Relaxed structures: Bi2FeAlO6

In Bi2FeAlO6, every Fe atom was replaced by V, Mn or La. Each began in the structure of Bi2FeAlO6, and the atoms and the lattice relaxed within its symmetry.

Bi2FeAlO6 (P4/mmm), spin-polarized, unstable to distortion according to a learned potential, relaxed in r2SCAN (VASP):
{"group": "P4/mmm", "cell": {"a": 5.413, "c": 3.839}, "sites": [["Al", "1b", 0, 0, 0.5], ["Bi", "2f", 0, 0.5, 0], ["Fe", "1d", 0.5, 0.5, 0.5], ["O", "1a", 0, 0, 0], ["O", "1c", 0.5, 0.5, 0], ["O", "4k", 0.2424, 0.2424, 0.5]]}

Bi2FeAlO6 (P4/mmm), spin-polarized, unstable to distortion according to a learned potential, relaxed in PBEsol (VASP) (doubtful):
{"group": "P4/mmm", "cell": {"a": 5.337, "c": 3.734}, "sites": [["Al", "1b", 0, 0, 0.5], ["Bi", "2f", 0, 0.5, 0], ["Fe", "1d", 0.5, 0.5, 0.5], ["O", "1a", 0, 0, 0], ["O", "1c", 0.5, 0.5, 0], ["O", "4k", 0.2497, 0.2497, 0.5]]}

Bi2FeAlO6 (P4/mmm), spin-polarized, unstable to distortion according to a learned potential, relaxed in MS0 (VASP) (doubtful):
{"group": "P4/mmm", "cell": {"a": 5.389, "c": 3.698}, "sites": [["Al", "1d", 0.5, 0.5, 0.5], ["Bi", "2f", 0, 0.5, 0], ["Fe", "1b", 0, 0, 0.5], ["O", "1a", 0, 0, 0], ["O", "1c", 0.5, 0.5, 0], ["O", "4k", 0.2522, 0.2522, 0.5]]}

Bi2VAlO6 (P4/mmm), spin-polarized, unstable to distortion according to a learned potential, relaxed in PBEsol (VASP):
{"group": "P4/mmm", "cell": {"a": 5.413, "c": 3.785}, "sites": [["Al", "1b", 0, 0, 0.5], ["Bi", "2f", 0, 0.5, 0], ["O", "1a", 0, 0, 0], ["O", "1c", 0.5, 0.5, 0], ["O", "4k", 0.2463, 0.2463, 0.5], ["V", "1d", 0.5, 0.5, 0.5]]}

Bi2MnAlO6 (P4/mmm), spin-polarized, unstable to distortion according to a learned potential, relaxed in r2SCAN (VASP):
{"group": "P4/mmm", "cell": {"a": 5.411, "c": 3.81}, "sites": [["Al", "1b", 0, 0, 0.5], ["Bi", "2f", 0, 0.5, 0], ["Mn", "1d", 0.5, 0.5, 0.5], ["O", "1a", 0, 0, 0], ["O", "1c", 0.5, 0.5, 0], ["O", "4k", 0.2441, 0.2441, 0.5]]}

Bi2MnAlO6 (P4/mmm), spin-polarized, unstable to distortion according to a learned potential, relaxed in PBEsol (VASP):
{"group": "P4/mmm", "cell": {"a": 5.327, "c": 3.844}, "sites": [["Al", "1d", 0.5, 0.5, 0.5], ["Bi", "2f", 0, 0.5, 0], ["Mn", "1b", 0, 0, 0.5], ["O", "1a", 0, 0, 0], ["O", "1c", 0.5, 0.5, 0], ["O", "4k", 0.2508, 0.2508, 0.5]]}

Bi2LaAlO6 (P4/mmm), unstable to distortion according to a learned potential, relaxed in PBEsol (VASP):
{"group": "P4/mmm", "cell": {"a": 5.761, "c": 4.291}, "sites": [["Al", "1b", 0, 0, 0.5], ["Bi", "2f", 0, 0.5, 0], ["La", "1d", 0.5, 0.5, 0.5], ["O", "1a", 0, 0, 0], ["O", "1c", 0.5, 0.5, 0], ["O", "4k", 0.2224, 0.2224, 0.5]]}

Bi2LaAlO6 (P4/mmm), unstable to distortion according to a learned potential, relaxed in MS0 (VASP):
{"group": "P4/mmm", "cell": {"a": 5.769, "c": 4.332}, "sites": [["Al", "1b", 0, 0, 0.5], ["Bi", "2f", 0, 0.5, 0], ["La", "1d", 0.5, 0.5, 0.5], ["O", "1a", 0, 0, 0], ["O", "1c", 0.5, 0.5, 0], ["O", "4k", 0.2215, 0.2215, 0.5]]}
